Relaxed structures: NiF2

Films of NiF2 with (001) faces were cut to different thicknesses. Each has the bulk's composition, and bare surfaces. The in-plane lattice was held at the bulk's, and all atoms relaxed.

The (001) surface of NiF2 (P42/mnm), 4.6 Å film, relaxed in PBEsol (GPAW) (doubtful):
9
Lattice="4.5658 0 0 0 4.5658 0 0 0 16.066" pbc="T T F"
F 1.295 1.295 6.608
F 3.27 3.27 6.608
Ni 0 0 6.676
F 3.576 0.99 8.033
Ni 2.283 2.283 8.033
F 0.99 3.576 8.033
Ni 0 0 9.39
F 1.295 1.295 9.458
F 3.27 3.27 9.458

The (001) surface of NiF2 (P42/mnm), 6.1 Å film, relaxed in PBEsol (GPAW) (doubtful):
12
Lattice="4.5658 0 0 0 4.5658 0 0 0 17.599" pbc="T T F"
F 1.293 1.293 6.575
F 3.272 3.272 6.575
Ni 0 0 6.656
Ni 2.283 2.283 7.967
F 3.616 0.95 8.099
F 0.95 3.616 8.099
F 1.333 1.333 9.5
F 3.233 3.233 9.5
Ni 0 0 9.632
Ni 2.283 2.283 10.943
F 3.576 0.99 11.024
F 0.99 3.576 11.024

The (001) surface of NiF2 (P42/mnm), 7.7 Å film, relaxed in PBEsol (GPAW) (doubtful):
15
Lattice="4.5658 0 0 0 4.5658 0 0 0 19.1321" pbc="T T F"
F 1.298 1.298 6.598
F 3.268 3.268 6.598
Ni 0 0 6.653
Ni 2.283 2.283 7.989
F 3.609 0.957 8.084
F 0.957 3.609 8.084
Ni 0 0 9.566
F 1.373 1.373 9.566
F 3.193 3.193 9.566
F 3.609 0.957 11.048
F 0.957 3.609 11.048
Ni 2.283 2.283 11.143
Ni 0 0 12.479
F 1.298 1.298 12.534
F 3.268 3.268 12.534
